Relaxed structures: MgB2

In MgB2, one Mg atom in 24 was replaced by Sc, Zr or Re. All runs used one cell of 72 atoms, in which the atoms and the lattice relaxed.

MgB2 (P6/mmm), relaxed in BEEF-vdW (VASP):
{"group": "P6/mmm", "cell": {"a": 3.076, "c": 3.51}, "sites": [["B", "2d", "1/3", "2/3", 0.5], ["Mg", "1a", 0, 0, 0]]}

Sc substituting for Mg in MgB2 (P6/mmm), 1 in 24, relaxed in r2SCAN (our DFT code):
{"group": "R-3m", "cell": {"a": 10.639, "c": 21.084}, "sites": [["B", "36i", 0, 0.334, 0.9163], ["B", "36i", 0.0001, 0.1675, 0.917], ["B", "36i", 0.0002, 0.167, 0.5833], ["B", "36i", 0.0003, 0.167, 0.7499], ["Mg", "3b", 0, 0, 0.5], ["Mg", "6c", 0, 0, 0.1664], ["Mg", "6c", 0, 0, 0.3333], ["Mg", "9d", 0, 0.5, 0.5], ["Mg", "9e", 0, 0.5, 0], ["Mg", "18h", 0.0003, 0.5002, 0.8332], ["Mg", "18h", 0.0009, 0.5005, 0.3333], ["Sc", "3a", 0, 0, 0]]}

Sc substituting for Mg in MgB2 (P6/mmm), 1 in 24, relaxed in PBEsol (our DFT code):
{"group": "R-3m", "cell": {"a": 10.619, "c": 20.998}, "sites": [["B", "36i", 0, 0.334, 0.9163], ["B", "36i", 0.0001, 0.1673, 0.9173], ["B", "36i", 0.0002, 0.1669, 0.5833], ["B", "36i", 0.0002, 0.167, 0.75], ["Mg", "3b", 0, 0, 0.5], ["Mg", "6c", 0, 0, 0.1663], ["Mg", "6c", 0, 0, 0.3333], ["Mg", "9d", 0, 0.5, 0.5], ["Mg", "9e", 0, 0.5, 0], ["Mg", "18h", 0.0004, 0.5002, 0.8332], ["Mg", "18h", 0.0008, 0.5004, 0.3333], ["Sc", "3a", 0, 0, 0]]}

Sc substituting for Mg in MgB2 (P6/mmm), 1 in 24, relaxed in BEEF-vdW (VASP):
{"group": "R-3m", "cell": {"a": 10.656, "c": 21.113}, "sites": [["B", "36i", 0, 0.334, 0.9163], ["B", "36i", 0.0001, 0.1674, 0.917], ["B", "36i", 0.0002, 0.1669, 0.5833], ["B", "36i", 0.0003, 0.167, 0.7499], ["Mg", "3b", 0, 0, 0.5], ["Mg", "6c", 0, 0, 0.1664], ["Mg", "6c", 0, 0, 0.3333], ["Mg", "9d", 0, 0.5, 0.5], ["Mg", "9e", 0, 0.5, 0], ["Mg", "18h", 0.0004, 0.5002, 0.8332], ["Mg", "18h", 0.0007, 0.5004, 0.3333], ["Sc", "3a", 0, 0, 0]]}

Sc substituting for Mg in MgB2 (P6/mmm), 1 in 24, relaxed in HSE06 (our DFT code):
{"group": "R-3m", "cell": {"a": 10.645, "c": 20.991}, "sites": [["B", "36i", 0, 0.3339, 0.0837], ["B", "36i", 0, 0.1675, 0.0826], ["B", "36i", 0.0002, 0.1668, 0.7501], ["B", "36i", 0.0002, 0.1669, 0.5832], ["Mg", "3b", 0, 0, 0.5], ["Mg", "6c", 0, 0, 0.1663], ["Mg", "6c", 0, 0, 0.3333], ["Mg", "9d", 0, 0.5, 0.5], ["Mg", "9e", 0, 0.5, 0], ["Mg", "18h", 0.0003, 0.5001, 0.8333], ["Mg", "18h", 0.0013, 0.5006, 0.3333], ["Sc", "3a", 0, 0, 0]]}

Zr substituting for Mg in MgB2 (P6/mmm), 1 in 24, relaxed in r2SCAN (our DFT code):
{"group": "R-3m", "cell": {"a": 10.646, "c": 21.096}, "sites": [["B", "36i", 0.0001, 0.3347, 0.9163], ["B", "36i", 0.0002, 0.168, 0.917], ["B", "36i", 0.0002, 0.1671, 0.5833], ["B", "36i", 0.0004, 0.1673, 0.75], ["Mg", "3b", 0, 0, 0.5], ["Mg", "6c", 0, 0, 0.1666], ["Mg", "6c", 0, 0, 0.3333], ["Mg", "9d", 0, 0.5, 0.5], ["Mg", "9e", 0, 0.5, 0], ["Mg", "18h", 0.0002, 0.5001, 0.8333], ["Mg", "18h", 0.0019, 0.501, 0.3333], ["Zr", "3a", 0, 0, 0]]}

Zr substituting for Mg in MgB2 (P6/mmm), 1 in 24, relaxed in PBEsol (our DFT code):
{"group": "R-3m", "cell": {"a": 10.626, "c": 21.01}, "sites": [["B", "36i", 0.0001, 0.3346, 0.9163], ["B", "36i", 0.0002, 0.1678, 0.9172], ["B", "36i", 0.0002, 0.167, 0.5833], ["B", "36i", 0.0004, 0.1672, 0.75], ["Mg", "3b", 0, 0, 0.5], ["Mg", "6c", 0, 0, 0.1665], ["Mg", "6c", 0, 0, 0.3333], ["Mg", "9d", 0, 0.5, 0.5], ["Mg", "9e", 0, 0.5, 0], ["Mg", "18h", 0.0003, 0.5001, 0.8332], ["Mg", "18h", 0.0019, 0.501, 0.3333], ["Zr", "3a", 0, 0, 0]]}

Zr substituting for Mg in MgB2 (P6/mmm), 1 in 24, relaxed in BEEF-vdW (VASP):
{"group": "R-3m", "cell": {"a": 10.662, "c": 21.128}, "sites": [["B", "36i", 0.0001, 0.3347, 0.9163], ["B", "36i", 0.0002, 0.1679, 0.9169], ["B", "36i", 0.0002, 0.167, 0.5833], ["B", "36i", 0.0004, 0.1672, 0.75], ["Mg", "3b", 0, 0, 0.5], ["Mg", "6c", 0, 0, 0.1665], ["Mg", "6c", 0, 0, 0.3333], ["Mg", "9d", 0, 0.5, 0.5], ["Mg", "9e", 0, 0.5, 0], ["Mg", "18h", 0.0002, 0.5001, 0.8333], ["Mg", "18h", 0.0018, 0.5009, 0.3333], ["Zr", "3a", 0, 0, 0]]}

Zr substituting for Mg in MgB2 (P6/mmm), 1 in 24, relaxed in HSE06 (our DFT code):
{"group": "R-3m", "cell": {"a": 10.648, "c": 21.016}, "sites": [["B", "36i", 0.0001, 0.3345, 0.0836], ["B", "36i", 0.0002, 0.1679, 0.9173], ["B", "36i", 0.0003, 0.167, 0.5832], ["B", "36i", 0.0003, 0.167, 0.7502], ["Mg", "3b", 0, 0, 0.5], ["Mg", "6c", 0, 0, 0.1663], ["Mg", "6c", 0, 0, 0.3333], ["Mg", "9d", 0, 0.5, 0.5], ["Mg", "9e", 0, 0.5, 0], ["Mg", "18h", 0.0003, 0.5001, 0.8333], ["Mg", "18h", 0.0019, 0.501, 0.3333], ["Zr", "3a", 0, 0, 0]]}

Re substituting for Mg in MgB2 (P6/mmm), 1 in 24, relaxed in r2SCAN (our DFT code):
{"group": "R-3m", "cell": {"a": 10.608, "c": 20.941}, "sites": [["B", "36i", 0, 0.1641, 0.9191], ["B", "36i", 0.0004, 0.3343, 0.9178], ["B", "36i", 0.0005, 0.1672, 0.5832], ["B", "36i", 0.0007, 0.1676, 0.7501], ["Mg", "3b", 0, 0, 0.5], ["Mg", "6c", 0, 0, 0.1664], ["Mg", "6c", 0, 0, 0.3333], ["Mg", "9d", 0, 0.5, 0.5], ["Mg", "9e", 0, 0.5, 0], ["Mg", "18h", 0.0011, 0.5006, 0.8331], ["Mg", "18h", 0.0016, 0.5008, 0.6667], ["Re", "3a", 0, 0, 0]]}

Re substituting for Mg in MgB2 (P6/mmm), 1 in 24, relaxed in PBEsol (our DFT code):
{"group": "R-3m", "cell": {"a": 10.591, "c": 20.847}, "sites": [["B", "36i", 0, 0.1641, 0.9196], ["B", "36i", 0.0004, 0.3341, 0.9179], ["B", "36i", 0.0004, 0.1672, 0.5831], ["B", "36i", 0.0006, 0.1675, 0.7503], ["Mg", "3b", 0, 0, 0.5], ["Mg", "6c", 0, 0, 0.1661], ["Mg", "6c", 0, 0, 0.3333], ["Mg", "9d", 0, 0.5, 0.5], ["Mg", "9e", 0, 0.5, 0], ["Mg", "18h", 0.0005, 0.5003, 0.6667], ["Mg", "18h", 0.0013, 0.5006, 0.833], ["Re", "3a", 0, 0, 0]]}

Re substituting for Mg in MgB2 (P6/mmm), 1 in 24, relaxed in BEEF-vdW (VASP):
{"group": "R-3m", "cell": {"a": 10.626, "c": 20.985}, "sites": [["B", "36i", 0, 0.1643, 0.9188], ["B", "36i", 0.0004, 0.3342, 0.9178], ["B", "36i", 0.0005, 0.1672, 0.5832], ["B", "36i", 0.0006, 0.1675, 0.75], ["Mg", "3b", 0, 0, 0.5], ["Mg", "6c", 0, 0, 0.1664], ["Mg", "6c", 0, 0, 0.3334], ["Mg", "9d", 0, 0.5, 0.5], ["Mg", "9e", 0, 0.5, 0], ["Mg", "18h", 0.0012, 0.5006, 0.8331], ["Mg", "18h", 0.0016, 0.5008, 0.6667], ["Re", "3a", 0, 0, 0]]}

Re substituting for Mg in MgB2 (P6/mmm), 1 in 24, relaxed in HSE06 (our DFT code):
{"group": "R-3m", "cell": {"a": 10.605, "c": 20.888}, "sites": [["B", "36i", 0.0001, 0.1639, 0.9193], ["B", "36i", 0.0004, 0.1672, 0.583], ["B", "36i", 0.0004, 0.3343, 0.9181], ["B", "36i", 0.0007, 0.1678, 0.7501], ["Mg", "3b", 0, 0, 0.5], ["Mg", "6c", 0, 0, 0.166], ["Mg", "6c", 0, 0, 0.3334], ["Mg", "9d", 0, 0.5, 0.5], ["Mg", "9e", 0, 0.5, 0], ["Mg", "18h", 0.0015, 0.5008, 0.833], ["Mg", "18h", 0.002, 0.501, 0.6667], ["Re", "3a", 0, 0, 0]]}
